Crystal record: K3Lu3SeS5 (P31m)

K3Lu3SeS5 was derived from KScSe2 (P-3m1) by replacing Sc by Lu, then replacing 83.3% of the Se by S in an ordered pattern.

HSE06: hybrid DFT (our DFT code), gave the structure
r2SCAN: meta-GGA DFT (our DFT code), relaxed for itself
PET-MAD-S 1.6: machine-learned potential, relaxed for itself

Computing times, on virtual CPUs of a shared AMD EPYC server
Method | k-points | One run
HSE06 (our DFT code) | 3×3×3 | 85 s on 2 CPUs
r2SCAN (our DFT code) | 5×5×4 | 64 s on 1 CPU
r2SCAN+D3(BJ) (our DFT code) | 5×5×4 | 49 s on 2 CPUs
CAM-B3LYP (our DFT code) | 3×3×2 | 89 s on 2 CPUs
PET-MAD-S 1.6 | n/a | under 1 s on 1 CPU
One run is the wall time to compute the 12-atom cell from scratch, at fixed geometry with those k-points, plus any analysis of its bands, orbitals and charges, which differs between methods. Semilocal runs correct the energies, forces and stresses of HSE06 (our DFT code) and CAM-B3LYP (our DFT code) for a coarse k-mesh, and a single run's time leaves them out.

The formation energy's elemental references include the S8 molecule.

The crystal is trigonal (P31m). Its primitive cell in POSCAR format:
K3Lu3SeS5
1.0
0 0 6.8684
5.9482 0 -3.4342
0 7.5861 0
K Lu S Se
3 3 5 1
Direct
0 0.9911 0.9984
0.3422 0.6756 0.9984
0.6578 0.3333 0.9984
0 0.9944 0.503
0.3389 0.6723 0.503
0.6611 0.3333 0.503
0 0.6641 0.6967
0.3308 0.3333 0.6967
0.6692 0.0025 0.6967
0.3333 0 0.3077
0.6667 0.6667 0.3077
0 0.3333 0.2906

At 0 K, HSE06 finds no imaginary vibration at the zone centre. Its HSE06 energy of mixing from KLuSe2 and KLuS2 in the P-3m1 structure is +3 meV/atom.

Band gap (eV): HSE06 gives 3.35, r2SCAN gives 2.74
Formation energy (eV/atom): HSE06 gives −1.991, r2SCAN gives −2.090, PET-MAD-S 1.6 gives −2.110
Volume per atom (Å³): HSE06 gives 25.83, r2SCAN gives 25.55, PET-MAD-S 1.6 gives 25.43
Bulk modulus (GPa): PET-MAD-S 1.6 gives 46

In HSE06 the gap is indirect. CAM-B3LYP typically makes a semiconductor's gap 2.5 eV too wide. The hybrid CAM-B3LYP in our DFT code disagrees on the band gap, giving 6.22 eV. Local-orbital optB88-vdW in the program CP2K has no result, as it failed a test of convergence.